Relaxed structures: Ru4Ir4Co

The outermost plane of Ir on both faces of a (100) film of Ru4Ir4Co was replaced by Cu, Rh or Pt. The film has 18 atoms in its cell. They relaxed, at the in-plane lattice that an earlier step gave it.

A (100) film of Ru4Ir4Co, about 8 Å thick (on the ordered crystal's own axes), spin-polarized, relaxed in PBEsol:
18
Lattice="3.751 0 0 0 7.9949 0 0 0 19.6514" pbc="T T F"
Ru 0 0 6.587
Ir 0 2.705 6.635
Ir 0 5.29 6.635
Ru 1.876 1.318 7.779
Ru 1.876 6.677 7.779
Co 1.876 3.997 7.891
Ru 0 0 9.104
Ir 0 2.672 9.17
Ir 0 5.323 9.17
Ir 1.876 1.325 10.481
Ru 1.876 3.997 10.547
Ir 1.876 6.669 10.481
Co 0 0 11.76
Ru 0 2.68 11.872
Ru 0 5.315 11.872
Ir 1.876 1.293 13.017
Ir 1.876 6.702 13.017
Ru 1.876 3.997 13.064

A (100) film of Ru4Ir4Co, about 8 Å thick (on the ordered crystal's own axes), with Cu for the outermost Ir, spin-polarized, relaxed in PBEsol:
18
Lattice="3.751 0 0 0 7.9949 0 0 0 19.4771" pbc="T T F"
Ru 0 0 6.506
Cu 0 2.698 6.565
Cu 0 5.297 6.565
Ru 1.876 1.324 7.743
Ru 1.876 6.671 7.743
Co 1.876 3.997 7.854
Ru 0 0 8.971
Ir 0 2.689 9.086
Ir 0 5.306 9.086
Ir 1.876 1.309 10.391
Ir 1.876 6.686 10.391
Ru 1.876 3.997 10.506
Co 0 0 11.623
Ru 0 2.674 11.734
Ru 0 5.321 11.734
Cu 1.876 1.3 12.912
Cu 1.876 6.695 12.912
Ru 1.876 3.997 12.971

A (100) film of Ru4Ir4Co, about 8 Å thick (on the ordered crystal's own axes), with Rh for the outermost Ir, spin-polarized, relaxed in PBEsol:
18
Lattice="3.751 0 0 0 7.9949 0 0 0 19.4771" pbc="T T F"
Ru 0 0 6.524
Rh 0 2.691 6.528
Rh 0 5.304 6.528
Ru 1.876 1.302 7.724
Ru 1.876 6.693 7.724
Co 1.876 3.997 7.838
Ru 0 0 9.016
Ir 0 2.675 9.058
Ir 0 5.32 9.058
Ir 1.876 1.323 10.42
Ir 1.876 6.672 10.42
Ru 1.876 3.997 10.461
Co 0 0 11.639
Ru 0 2.695 11.753
Ru 0 5.3 11.753
Rh 1.876 1.307 12.949
Rh 1.876 6.688 12.949
Ru 1.876 3.997 12.953

A (100) film of Ru4Ir4Co, about 8 Å thick (on the ordered crystal's own axes), with Pt for the outermost Ir, spin-polarized, relaxed in PBEsol:
18
Lattice="3.751 0 0 0 7.9949 0 0 0 19.4771" pbc="T T F"
Ru 0 0 6.5
Pt 0 2.679 6.475
Pt 0 5.316 6.475
Ru 1.876 1.295 7.754
Co 1.876 3.997 7.83
Ru 1.876 6.699 7.754
Ru 0 0 8.993
Ir 0 2.679 9.079
Ir 0 5.315 9.079
Ir 1.876 1.318 10.398
Ir 1.876 6.677 10.398
Ru 1.876 3.997 10.484
Co 0 0 11.647
Ru 0 2.702 11.723
Ru 0 5.293 11.723
Pt 1.876 1.318 13.002
Ru 1.876 3.997 12.977
Pt 1.876 6.677 13.002
